Relaxed structures: TiRh3

Films of TiRh3 were cut with (0001), (10-10) or (10-11) faces. Each has the bulk's composition, and bare surfaces. Indices refer to the conventional cell of the ordered crystal (P63/mmc). On the hexagonal axes of the simpler crystal in which Ti and Rh aren't told apart, (0001) is of the type {0001}, (10-10) is of the type {10-10} and (10-11) is of the type {10-12}. The in-plane lattice was held at the bulk's, and all atoms relaxed.

The (0001) surface of TiRh3 (P63/mmc), 10.8 Å film, relaxed in r2SCAN:
20
Lattice="5.4593 0 0 -2.7296 4.7279 0 0 0 21.6287" pbc="T T F"
Rh 0 1.585 6.496
Rh -1.357 3.935 6.496
Rh 1.357 3.935 6.496
Ti 2.73 1.576 6.713
Ti 0 3.152 8.543
Rh 1.338 0.773 8.661
Rh 4.121 0.773 8.661
Rh 2.73 3.183 8.661
Rh 0 1.597 10.814
Ti 2.73 1.576 10.814
Rh -1.346 3.929 10.814
Rh 1.346 3.929 10.814
Rh 1.338 0.773 12.968
Rh 4.121 0.773 12.968
Rh 2.73 3.183 12.968
Ti 0 3.152 13.086
Ti 2.73 1.576 14.916
Rh 0 1.585 15.133
Rh -1.357 3.935 15.133
Rh 1.357 3.935 15.133

The (0001) surface of TiRh3 (P63/mmc), 10.8 Å film, relaxed in PBEsol:
20
Lattice="5.4259 0 0 -2.7129 4.6989 0 0 0 21.6287" pbc="T T F"
Rh 0 1.576 6.519
Rh -1.348 3.911 6.519
Rh 1.348 3.911 6.519
Ti 2.713 1.566 6.711
Ti 0 3.133 8.569
Rh 1.332 0.769 8.669
Rh 4.094 0.769 8.669
Rh 2.713 3.161 8.669
Rh 0 1.584 10.814
Ti 2.713 1.566 10.814
Rh -1.341 3.907 10.814
Rh 1.341 3.907 10.814
Rh 1.332 0.769 12.96
Rh 4.094 0.769 12.96
Rh 2.713 3.161 12.96
Ti 0 3.133 13.06
Ti 2.713 1.566 14.918
Rh 0 1.576 15.11
Rh -1.348 3.911 15.11
Rh 1.348 3.911 15.11

The (10-10) surface of TiRh3 (P63/mmc), 9.4 Å film, relaxed in r2SCAN:
16
Lattice="5.4593 0 0 0 4.3345 0 0 0 20.8337" pbc="T T F"
Rh 2.73 1.084 6.565
Ti 0 1.084 6.664
Rh 1.347 3.251 7.273
Rh 4.112 3.251 7.273
Rh 1.355 1.084 8.854
Rh 4.105 1.084 8.854
Ti 0 3.251 9.566
Rh 2.73 3.251 9.628
Rh 0 1.084 11.206
Ti 2.73 1.084 11.268
Rh 1.375 3.251 11.98
Rh 4.084 3.251 11.98
Rh 1.382 1.084 13.561
Rh 4.077 1.084 13.561
Ti 2.73 3.251 14.169
Rh 0 3.251 14.269

The (10-10) surface of TiRh3 (P63/mmc), 9.4 Å film, relaxed in PBEsol:
16
Lattice="5.4259 0 0 0 4.3158 0 0 0 20.8337" pbc="T T F"
Rh 2.713 1.079 6.59
Ti 0 1.079 6.668
Rh 1.339 3.237 7.292
Rh 4.087 3.237 7.292
Rh 1.347 1.079 8.861
Rh 4.079 1.079 8.861
Ti 0 3.237 9.584
Rh 2.713 3.237 9.631
Rh 0 1.079 11.203
Ti 2.713 1.079 11.249
Rh 1.366 3.237 11.973
Rh 4.059 3.237 11.973
Rh 1.374 1.079 13.541
Rh 4.052 1.079 13.541
Rh 0 3.237 14.244
Ti 2.713 3.237 14.166

The (10-11) surface of TiRh3 (P63/mmc), 9.5 Å film, relaxed in r2SCAN:
24
Lattice="5.4593 0 0 -2.7296 6.4141 0 0 0 22.0023" pbc="T T F"
Rh -1.321 5.101 6.583
Rh 1.321 5.101 6.583
Rh 2.73 3.058 7.576
Ti 0 3.067 7.694
Rh 0 0.489 7.985
Ti 2.73 0.349 8.104
Rh -1.388 4.804 9.144
Rh 1.388 4.804 9.144
Rh 1.38 2.166 9.672
Rh 4.079 2.166 9.672
Rh 2.73 0.099 10.719
Ti 0 0.161 10.706
Ti 0 3.868 11.297
Rh 2.73 3.93 11.283
Rh 1.38 1.863 12.33
Rh 4.079 1.863 12.33
Rh -1.341 5.639 12.858
Rh 1.341 5.639 12.858
Ti 2.73 3.68 13.899
Rh 0 3.541 14.018
Ti 0 0.962 14.308
Rh 2.73 0.972 14.426
Rh -1.408 5.342 15.419
Rh 1.408 5.342 15.419

The (10-11) surface of TiRh3 (P63/mmc), 9.5 Å film, relaxed in PBEsol:
24
Lattice="5.4259 0 0 -2.7129 6.3801 0 0 0 22.0023" pbc="T T F"
Rh -1.317 5.078 6.606
Rh 1.317 5.078 6.606
Rh 2.713 3.05 7.597
Ti 0 3.047 7.694
Rh 0 0.476 8.009
Ti 2.713 0.362 8.116
Rh -1.375 4.78 9.153
Rh 1.375 4.78 9.153
Rh 1.369 2.157 9.677
Rh 4.057 2.157 9.677
Rh 2.713 0.102 10.725
Ti 0 0.153 10.711
Ti 0 3.855 11.291
Rh 2.713 3.906 11.277
Rh 1.369 1.851 12.325
Rh 4.057 1.851 12.325
Rh -1.338 5.608 12.85
Rh 1.338 5.608 12.85
Ti 2.713 3.646 13.886
Rh 0 3.532 13.993
Ti 0 0.961 14.308
Rh 2.713 0.957 14.405
Rh -1.396 5.31 15.396
Rh 1.396 5.31 15.396
